Relaxed structures: GaAl4As4Sb

In GaAl4As4Sb, a fraction x of the Ga atoms was replaced by In. Every composition used one cell of 20 atoms with 2 of these sites, and the atoms and the lattice relaxed.

GaAl4As4Sb (C2), relaxed in r2SCAN (VASP):
{"group": "C2", "cell": {"a": 5.775, "b": 28.823, "c": 4.084, "beta": 134.99}, "sites": [["Al", "2a", 0, 0.0001, 0], ["Al", "2a", 0, 0.4033, 0], ["Al", "2a", 0, 0.5969, 0], ["Al", "2a", 0, 0.8063, 0], ["As", "2b", 0, 0.0485, 0.5], ["As", "2b", 0, 0.4517, 0.5], ["As", "2b", 0, 0.645, 0.5], ["As", "2b", 0, 0.8549, 0.5], ["Ga", "2a", 0, 0.1937, 0], ["Sb", "2b", 0, 0.2495, 0.5]]}

GaAl4As4Sb (C2), relaxed in PBEsol (VASP):
{"group": "C2", "cell": {"a": 5.775, "b": 28.811, "c": 4.084, "beta": 134.99}, "sites": [["Al", "2a", 0, 0.1939, 0], ["Al", "2a", 0, 0.403, 0], ["Al", "2a", 0, 0.5967, 0], ["Al", "2a", 0, 0.9998, 0], ["As", "2b", 0, 0.0483, 0.5], ["As", "2b", 0, 0.4514, 0.5], ["As", "2b", 0, 0.6453, 0.5], ["As", "2b", 0, 0.8547, 0.5], ["Ga", "2a", 0, 0.8062, 0], ["Sb", "2b", 0, 0.2506, 0.5]]}

InGaAl8As8Sb2 (C2), relaxed in PBEsol (VASP):
{"group": "C2", "cell": {"a": 5.818, "b": 28.985, "c": 5.819, "beta": 90.08}, "sites": [["Al", "2a", 0, 0.0012, 0], ["Al", "2a", 0, 0.1921, 0], ["Al", "2a", 0, 0.4049, 0], ["Al", "2a", 0, 0.5955, 0], ["Al", "2b", 0, 0.0966, 0.5], ["Al", "2b", 0, 0.4999, 0.5], ["Al", "2b", 0, 0.6919, 0.5], ["Al", "2b", 0, 0.905, 0.5], ["As", "4c", 0.2388, 0.3576, 0.2613], ["As", "4c", 0.2477, 0.9527, 0.2473], ["As", "4c", 0.2482, 0.6439, 0.7525], ["As", "4c", 0.2498, 0.5483, 0.252], ["Ga", "2b", 0, 0.3065, 0.5], ["In", "2a", 0, 0.8063, 0], ["Sb", "4c", 0.2393, 0.2477, 0.739]]}

InAl4As4Sb (Imm2), relaxed in r2SCAN (VASP):
{"group": "Imm2", "cell": {"a": 4.13, "b": 4.146, "c": 29.312}, "sites": [["Al", "2a", 0, 0, 0.0014], ["Al", "2a", 0, 0, 0.1896], ["Al", "2a", 0, 0, 0.4074], ["Al", "2a", 0, 0, 0.5952], ["As", "2b", 0, 0.5, 0.0482], ["As", "2b", 0, 0.5, 0.4543], ["As", "2b", 0, 0.5, 0.6422], ["As", "2b", 0, 0.5, 0.8611], ["In", "2a", 0, 0, 0.8064], ["Sb", "2b", 0, 0.5, 0.2442]]}

InAl4As4Sb (started in Imm2), relaxed in PBEsol (VASP):
{"group": "C2", "cell": {"a": 5.852, "b": 29.258, "c": 4.13, "beta": 134.89}, "sites": [["Al", "2a", 0, 0.4047, 0], ["Al", "2a", 0, 0.5928, 0], ["Al", "2a", 0, 0.8102, 0], ["Al", "2a", 0, 0.9987, 0], ["As", "2b", 0, 0.0458, 0.5], ["As", "2b", 0, 0.4518, 0.5], ["As", "2b", 0, 0.6392, 0.5], ["As", "2b", 0, 0.8576, 0.5], ["In", "2a", 0, 0.1936, 0], ["Sb", "2b", 0, 0.2556, 0.5]]}
